Relaxed structures: Ag2O

In Ag2O, one Ag atom in 18 was replaced by Cd, Hg or Pb. All runs used one cell of 27 atoms, in which the atoms and the lattice relaxed.

Cd substituting for Ag in Ag2O (P-3m1), 1 in 18, relaxed in r2SCAN (VASP):
{"group": "R3m", "cell": {"a": 9.54, "c": 14.722}, "sites": [["Ag", "3a", 0, 0, 0.1258], ["Ag", "3a", 0, 0, 0.4597], ["Ag", "9b", 0.221, 0.1105, 0.3176], ["Ag", "9b", 0.222, 0.4441, 0.6526], ["Ag", "9b", 0.2221, 0.111, 0.6522], ["Ag", "18c", 0.0036, 0.3351, 0.1258], ["Cd", "3a", 0, 0, 0.798], ["O", "9b", 0.1102, 0.2204, 0.8863], ["O", "9b", 0.1107, 0.5554, 0.8881], ["O", "9b", 0.1107, 0.5554, 0.2238]]}

Cd substituting for Ag in Ag2O (P-3m1), 1 in 18, relaxed in PBEsol (VASP):
{"group": "R3m", "cell": {"a": 9.293, "c": 14.923}, "sites": [["Ag", "3a", 0, 0, 0.1249], ["Ag", "3a", 0, 0, 0.4591], ["Ag", "9b", 0.2204, 0.1102, 0.3185], ["Ag", "9b", 0.2221, 0.4441, 0.6529], ["Ag", "9b", 0.2222, 0.4443, 0.3193], ["Ag", "18c", 0.0031, 0.3347, 0.1252], ["Cd", "3a", 0, 0, 0.7967], ["O", "9b", 0.1106, 0.5553, 0.2234], ["O", "9b", 0.111, 0.2221, 0.2211], ["O", "9b", 0.1111, 0.2221, 0.8875]]}

Hg substituting for Ag in Ag2O (P-3m1), 1 in 18, relaxed in r2SCAN (VASP):
{"group": "R3m", "cell": {"a": 9.553, "c": 14.729}, "sites": [["Ag", "3a", 0, 0, 0.1264], ["Ag", "3a", 0, 0, 0.46], ["Ag", "9b", 0.2206, 0.4413, 0.3174], ["Ag", "9b", 0.2215, 0.1108, 0.3186], ["Ag", "9b", 0.2222, 0.1111, 0.9858], ["Ag", "18c", 0.0024, 0.3338, 0.126], ["Hg", "3a", 0, 0, 0.79], ["O", "9b", 0.1099, 0.555, 0.2223], ["O", "9b", 0.1102, 0.2205, 0.8889], ["O", "9b", 0.1109, 0.5555, 0.8894]]}

Hg substituting for Ag in Ag2O (P-3m1), 1 in 18, relaxed in PBEsol (VASP):
{"group": "R3m", "cell": {"a": 9.298, "c": 14.947}, "sites": [["Ag", "3a", 0, 0, 0.1252], ["Ag", "3a", 0, 0, 0.4594], ["Ag", "9b", 0.2203, 0.4406, 0.318], ["Ag", "9b", 0.221, 0.1105, 0.3192], ["Ag", "9b", 0.2221, 0.4442, 0.653], ["Ag", "18c", 0.0024, 0.3339, 0.1255], ["Hg", "3a", 0, 0, 0.7894], ["O", "9b", 0.1103, 0.5552, 0.2225], ["O", "9b", 0.1108, 0.2217, 0.2221], ["O", "9b", 0.1109, 0.2218, 0.8897]]}

Pb substituting for Ag in Ag2O (P-3m1), 1 in 18, relaxed in r2SCAN (VASP):
{"group": "R3m", "cell": {"a": 9.596, "c": 14.833}, "sites": [["Ag", "3a", 0, 0, 0.1249], ["Ag", "3a", 0, 0, 0.463], ["Ag", "9b", 0.2158, 0.4315, 0.3196], ["Ag", "9b", 0.2212, 0.1106, 0.3163], ["Ag", "9b", 0.222, 0.111, 0.9871], ["Ag", "18c", 0.0132, 0.3398, 0.1264], ["O", "9b", 0.1066, 0.2132, 0.8779], ["O", "9b", 0.1096, 0.2192, 0.2215], ["O", "9b", 0.1097, 0.5549, 0.2305], ["Pb", "3a", 0, 0, 0.7947]]}

Pb substituting for Ag in Ag2O (P-3m1), 1 in 18, relaxed in PBEsol (VASP):
{"group": "R3m", "cell": {"a": 9.348, "c": 15.031}, "sites": [["Ag", "3a", 0, 0, 0.1236], ["Ag", "3a", 0, 0, 0.4626], ["Ag", "9b", 0.2154, 0.4309, 0.3204], ["Ag", "9b", 0.2205, 0.1102, 0.3172], ["Ag", "9b", 0.2206, 0.1103, 0.9871], ["Ag", "18c", 0.0137, 0.3399, 0.1258], ["O", "9b", 0.1087, 0.2174, 0.8779], ["O", "9b", 0.1088, 0.2176, 0.2207], ["O", "9b", 0.1101, 0.5551, 0.2319], ["Pb", "3a", 0, 0, 0.794]]}
